Relaxed structures: ScSi2TaO8

One point defect at a time was put into ScSi2TaO8: O vacancy (site 1 of 2); Si vacancy (site 1 of 2). The perfect cell has 48 atoms. Its lattice was held, and the atoms relaxed.

ScSi2TaO8 (I-4), relaxed in HSE06:
{"group": "I-4", "cell": {"a": 4.652, "c": 10.32}, "sites": [["O", "8g", 0.156, 0.2388, 0.3318], ["O", "8g", 0.1708, 0.7351, 0.9271], ["Sc", "2d", 0, 0.5, 0.75], ["Si", "2a", 0, 0, 0], ["Si", "2c", 0, 0.5, 0.25], ["Ta", "2b", 0, 0, 0.5]]}

A neutral O vacancy (site 1 of 2) in ScSi2TaO8 (I-4), 48-atom cell, relaxed in HSE06:
47
Lattice="4.6524 -4.6524 0 4.6524 4.6524 0 0 -4.6524 10.3203" pbc="T T T"
Si 4.645 -4.65 0.011
Ta 2.34 -2.316 0.019
Ta 6.962 -2.322 0.01
Si 4.655 0.006 0.006
O 1.224 -0.797 0.756
O 5.892 -0.786 0.753
O 3.413 0.798 0.75
O 8.065 0.788 0.775
O 3.421 -1.601 1.738
O 8.075 -1.602 1.739
O 5.858 1.605 1.743
O 5.831 -3.06 1.76
Sc 2.329 0.015 2.558
Sc 6.941 -0.021 2.57
Si 4.648 2.342 2.58
Si 4.557 -2.439 2.687
O 0.697 -1.063 3.411
O 5.354 -1.118 3.434
O 3.927 1.131 3.432
O 6.166 -3.542 4.4
O 3.111 -1.084 4.399
O 7.774 -1.053 4.395
O 6.225 1.105 4.361
Si 6.988 -2.31 5.139
Ta 4.667 -0.008 5.141
Ta 4.687 -4.67 5.177
Si 2.345 -2.331 5.151
O 5.76 -6.206 5.91
O 3.599 -3.125 5.854
O 8.214 -3.116 5.893
O 5.764 -1.527 5.915
O 3.555 -5.379 6.895
O 1.131 -3.924 6.872
O 5.78 -3.935 6.899
O 3.552 -0.732 6.889
Sc 4.656 -6.987 7.741
Si 2.334 -4.655 7.736
Si 6.993 -4.66 7.748
Sc 4.671 -2.328 7.75
O 6.255 -5.874 8.584
O 3.055 -3.433 8.571
O 7.715 -3.442 8.591
O 6.26 -1.212 8.585
O 5.444 -8.076 9.57
O 3.865 -5.881 9.571
O 5.451 -3.414 9.575
O 3.852 -1.23 9.573

A neutral O vacancy (site 1 of 2) in ScSi2TaO8 (I-4), 48-atom cell, relaxed in PBEsol:
47
Lattice="4.6622 -4.6622 0 4.6622 4.6622 0 0 -4.6622 10.2977" pbc="T T T"
Si 4.653 -4.659 0.012
Ta 2.344 -2.32 0.019
Ta 6.976 -2.327 0.009
Si 4.664 0.007 0.007
O 1.227 -0.803 0.766
O 5.909 -0.79 0.762
O 3.415 0.803 0.758
O 8.078 0.793 0.789
O 3.427 -1.591 1.726
O 8.089 -1.597 1.731
O 5.872 1.598 1.733
O 5.841 -3.076 1.751
Sc 2.333 0.017 2.551
Sc 6.955 -0.023 2.565
Si 4.659 2.347 2.574
Si 4.559 -2.448 2.687
O 0.706 -1.06 3.409
O 5.375 -1.119 3.431
O 3.925 1.133 3.431
O 6.238 1.108 4.339
O 6.172 -3.552 4.377
O 3.121 -1.086 4.376
O 7.793 -1.047 4.376
Si 2.351 -2.335 5.143
Si 7.004 -2.314 5.125
Ta 4.679 -0.008 5.13
Ta 4.698 -4.683 5.168
O 3.615 -3.134 5.848
O 5.768 -6.217 5.91
O 8.234 -3.126 5.891
O 5.775 -1.527 5.914
O 1.134 -3.922 6.85
O 3.565 -5.4 6.876
O 5.792 -3.933 6.879
O 3.561 -0.744 6.867
Sc 4.665 -7.002 7.724
Si 2.339 -4.666 7.72
Si 7.009 -4.67 7.732
Sc 4.682 -2.334 7.732
O 6.257 -5.889 8.569
O 3.072 -3.437 8.556
O 7.742 -3.449 8.581
O 6.263 -1.218 8.573
O 5.459 -8.092 9.537
O 3.871 -5.897 9.537
O 5.465 -3.417 9.543
O 3.856 -1.234 9.541

A neutral O vacancy (site 1 of 2) in ScSi2TaO8 (I-4), 48-atom cell, relaxed in r2SCAN:
47
Lattice="4.6626 -4.6626 0 4.6626 4.6626 0 0 -4.6626 10.357" pbc="T T T"
Ta 2.343 -2.321 0.018
Ta 6.979 -2.327 0.009
Si 4.664 0.006 0.006
Si 9.318 0.002 0.009
O 1.227 -0.796 0.756
O 5.904 -0.788 0.754
O 3.419 0.798 0.75
O 8.081 0.788 0.774
O 3.429 -1.603 1.746
O 8.094 -1.606 1.748
O 5.842 -3.068 1.771
O 5.868 1.609 1.751
Sc 2.333 0.016 2.569
Sc 6.959 -0.019 2.58
Si 4.659 2.347 2.589
Si 4.568 -2.439 2.693
O 0.698 -1.067 3.421
O 5.366 -1.119 3.442
O 3.936 1.134 3.441
O 6.182 -3.552 4.418
O 3.116 -1.086 4.417
O 7.789 -1.055 4.414
O 6.243 1.109 4.378
Ta 4.697 -4.682 5.198
Si 2.351 -2.336 5.17
Si 7.003 -2.316 5.158
Ta 4.678 -0.007 5.159
O 3.607 -3.13 5.874
O 8.233 -3.121 5.912
O 1.11 -1.56 5.931
O 5.776 -1.533 5.933
O 3.561 -5.392 6.924
O 1.135 -3.933 6.9
O 5.794 -3.943 6.927
O 3.558 -0.734 6.917
Sc 4.667 -7.003 7.768
Si 2.339 -4.666 7.764
Si 7.009 -4.669 7.775
Sc 4.681 -2.333 7.776
O 6.268 -5.884 8.612
O 7.733 -3.451 8.619
O 3.062 -3.442 8.598
O 6.273 -1.213 8.612
O 5.455 -8.093 9.607
O 3.875 -5.895 9.607
O 5.461 -3.422 9.611
O 3.863 -1.233 9.609

A neutral Si vacancy (site 1 of 2) in ScSi2TaO8 (I-4), 48-atom cell, spin-polarized, relaxed in HSE06:
{"group": "I-4", "cell": {"a": 6.579, "c": 20.641}, "sites": [["O", "8g", 0.0242, 0.7038, 0.5884], ["O", "8g", 0.032, 0.2009, 0.3373], ["O", "8g", 0.0335, 0.2044, 0.8381], ["O", "8g", 0.0486, 0.7024, 0.0877], ["O", "8g", 0.0513, 0.2912, 0.7091], ["O", "8g", 0.0521, 0.2921, 0.2089], ["O", "8g", 0.0565, 0.7705, 0.4532], ["O", "8g", 0.0604, 0.7943, 0.9588], ["Sc", "4e", 0, 0, 0.2502], ["Sc", "4f", 0, 0.5, 0.5028], ["Si", "2a", 0, 0, 0], ["Si", "2c", 0, 0.5, 0.25], ["Si", "2d", 0, 0.5, 0.75], ["Si", "8g", 0.2387, 0.7494, 0.6259], ["Ta", "8g", 0.2425, 0.2506, 0.1259]]}

A neutral Si vacancy (site 1 of 2) in ScSi2TaO8 (I-4), 48-atom cell, spin-polarized, relaxed in PBEsol:
{"group": "I-4", "cell": {"a": 6.593, "c": 20.595}, "sites": [["O", "8g", 0.0226, 0.7032, 0.5876], ["O", "8g", 0.0322, 0.2051, 0.8377], ["O", "8g", 0.0327, 0.2003, 0.3355], ["O", "8g", 0.049, 0.2897, 0.7087], ["O", "8g", 0.0513, 0.7074, 0.0873], ["O", "8g", 0.0517, 0.2915, 0.2084], ["O", "8g", 0.0572, 0.7634, 0.4511], ["O", "8g", 0.0612, 0.7933, 0.9587], ["Sc", "4e", 0, 0, 0.2492], ["Sc", "4f", 0, 0.5, 0.501], ["Si", "2a", 0, 0, 0], ["Si", "2c", 0, 0.5, 0.25], ["Si", "2d", 0, 0.5, 0.75], ["Si", "8g", 0.2351, 0.749, 0.6265], ["Ta", "8g", 0.2424, 0.2541, 0.1256]]}

A neutral Si vacancy (site 1 of 2) in ScSi2TaO8 (I-4), 48-atom cell, spin-polarized, relaxed in r2SCAN:
{"group": "I-4", "cell": {"a": 6.594, "c": 20.714}, "sites": [["O", "8g", 0.0242, 0.7033, 0.5884], ["O", "8g", 0.0327, 0.2003, 0.3371], ["O", "8g", 0.0333, 0.2044, 0.8384], ["O", "8g", 0.0498, 0.7029, 0.0876], ["O", "8g", 0.051, 0.2912, 0.7093], ["O", "8g", 0.0519, 0.2925, 0.2089], ["O", "8g", 0.0577, 0.7695, 0.4529], ["O", "8g", 0.0609, 0.7945, 0.959], ["Sc", "4e", 0, 0, 0.2498], ["Sc", "4f", 0, 0.5, 0.5022], ["Si", "2a", 0, 0, 0], ["Si", "2c", 0, 0.5, 0.25], ["Si", "2d", 0, 0.5, 0.75], ["Si", "8g", 0.2381, 0.7492, 0.626], ["Ta", "8g", 0.2426, 0.2518, 0.1257]]}
